Orthorhombic CuNi5F12 from first principles

The starting structure is that of LiCu5F12 (Cmmm), with Cu replaced by Ni, and Li replaced by Cu.

Method
VASP relaxed the atoms and the lattice in PBE+U, with PBE PAW potentials (F, Ni_pv, Cu), a 520 eV cutoff, Gaussian smearing of 0.05 eV, U = 6.2 eV on Ni d and 5×5×3 k-points along the computed cell's own vectors. r2SCAN was run once at that geometry, with no U, from the same starting spins. The spins are collinear and spin–orbit coupling is left out, so no moment has an orbital part. An atom's moment is the part within a sphere round it, so the atoms' moments needn't add up to the cell's. In a test, such moments on V to Ni lay typically 0.2 to 0.4 μB from measured ordered moments. In a test, a search of spin orders like the one below ended with antiparallel spins for three in four known antiferromagnets, and with parallel ones for seven in eight ferromagnets.

Computing times, on virtual CPUs of a shared server
Method | k-points | Work | Runs | Total CPU time
PBE+U (VASP) | 5×5×3 | 1 cell of 18 atoms, relaxed | 17 | 9.5 h
r2SCAN (VASP) | 5×5×3 | 1 cell of 18 atoms, fixed geometry | 1 | 2.8 h
A total includes any relaxation, mostly from another method's geometry, and further runs for band edges, spin states, other properties or references, whose cells and meshes can differ.

In a metal, r2SCAN tends to overstate moments. The PBE+U formation energy is against the pure elements, each relaxed by the same method but with no U on Ni. It includes the fitted corrections of Wang et al. (2021) that the Materials Project uses: −0.462 eV for each F and −2.541 eV for each Ni. In a test on known compounds, such values lay typically 0.05 eV per atom from measured enthalpies, and over 0.18 in one case of ten. It doesn't show whether the crystal is stable against other compounds.

Structure
The crystal is orthorhombic (Cmmm). Its 18-atom cell in extended XYZ format, in Å:
18
Lattice="3.3332 -3.3109 0 3.3332 3.3109 0 0 0 9.3952" pbc="T T T"
F 1.31 0 4.698
F 1.327 0 1.604
F 1.327 0 7.791
F 3.333 -1.299 3.138
F 3.333 -1.299 6.257
F 3.333 -1.318 0
F 3.333 1.318 0
F 3.333 1.299 3.138
F 3.333 1.299 6.257
F 5.339 0 1.604
F 5.339 0 7.791
F 5.356 0 4.698
Ni 0 0 3.14
Ni 0 0 6.255
Ni 3.333 0 1.581
Ni 3.333 0 4.698
Ni 3.333 0 7.814
Cu 0 0 0

Spin moments in μB, in the same order of atoms:
PBE+U: −0.02 −0.03 −0.03 0.02 0.02 −0.02 −0.02 0.02 0.02 −0.03 −0.03 −0.02 −1.84 −1.84 1.83 1.84 1.83 −0.73
r2SCAN: −0.03 −0.02 −0.02 0.04 0.04 0.00 0.00 0.04 0.04 −0.02 −0.02 −0.03 −1.76 −1.76 1.74 1.75 1.74 −0.76

Results
Net spin moment of the 18-atom cell: PBE+U gives 1.00 μB, r2SCAN gives 1.01 μB
Formation energy: PBE+U gives −2.249 eV/atom
Volume: PBE+U gives 11.52 Å³ per atom

In PBE+U the state given has antiparallel spins that don't cancel, and no gap or one of under 0.1 eV. Its spins started with sizes of 3 μB on Ni and 1 μB on Cu. The crystal was first relaxed from a start with parallel spins, and two other patterns of signs were then tried at that geometry. The lower lay 19 meV per atom of Cu or Ni below the first state, so it was relaxed in its turn and is the one given. The first had parallel spins, with a net moment of 11.00 μB for this cell. An order that wasn't tried may lie lower. The relaxation kept the symmetry of the atoms and their starting spins. Any distortions of under 0.02 Å were then averaged out.